Crystal record: Sr2TiBiO6 (R-3)

The starting structure is a calculated one from the Alexandria database (agm002366195).

How was it computed?
r2SCAN: meta-GGA DFT (VASP), gave the structure
MACE-MPA-0: machine-learned potential, relaxed for itself

Computing times, on virtual CPUs of a shared Intel Xeon server
Method | k-points | One run
r2SCAN (VASP) | 7×7×7 | not given
r2SCAN (GPAW) | 7×7×7 | 7 min on 8 CPUs
OFR2 (VASP) | 7×7×7 | not given
r2SCAN+rVV10 (VASP) | 7×7×7 | not given
HSE06 (VASP) | 6×6×6 | not given
N12-SX (VASP) | 6×6×6 | not given
MACE-MPA-0 | n/a | under 1 s on 1 CPU
One run is the wall time to compute the 10-atom cell from scratch, at fixed geometry with those k-points, plus any analysis of its bands, orbitals and charges, which differs between methods. HSE06 (VASP) takes its exact exchange from every second k-point along each axis. N12-SX (VASP) takes its exact exchange from every second k-point along each axis.

A machine-learned potential finds that this structure, once disturbed, distorts and gains at least 26 meV per atom. The density of states is a broadened average over interpolated bands, and can be 20% or more from the value at the Fermi level itself.

What does the calculation predict?
Property | Method and value
Formation energy (eV/atom) | r2SCAN gives −2.674, MACE-MPA-0 gives −2.578
Volume per atom (Å³) | r2SCAN gives 13.78, MACE-MPA-0 gives 14.20
Density of states at E_F (states/eV per atom) | r2SCAN gives 0.22

It has no band gap in r2SCAN, and the states at the Fermi level are mainly O p and Bi s. It has none in HSE06 or N12-SX either.

What is known of its stability?
At 0 K, MACE-MPA-0 finds a vibration that is very soft or unstable.

Where are the atoms?
The crystal is trigonal (R-3). Its primitive cell in extended XYZ format, in Å:
10
Lattice="2.9214 1.6867 4.661 -2.9214 1.6867 4.661 0 -3.3734 4.661" pbc="T T T"
O -1.154 -1.137 8.114
O 1.154 1.137 5.869
O 1.562 -0.431 8.114
O -1.562 0.431 5.869
O -0.408 1.568 8.114
O 0.408 -1.568 5.869
Ti 0 0 6.991
Sr 0 0 3.547
Sr 0 0 10.436
Bi 0 0 0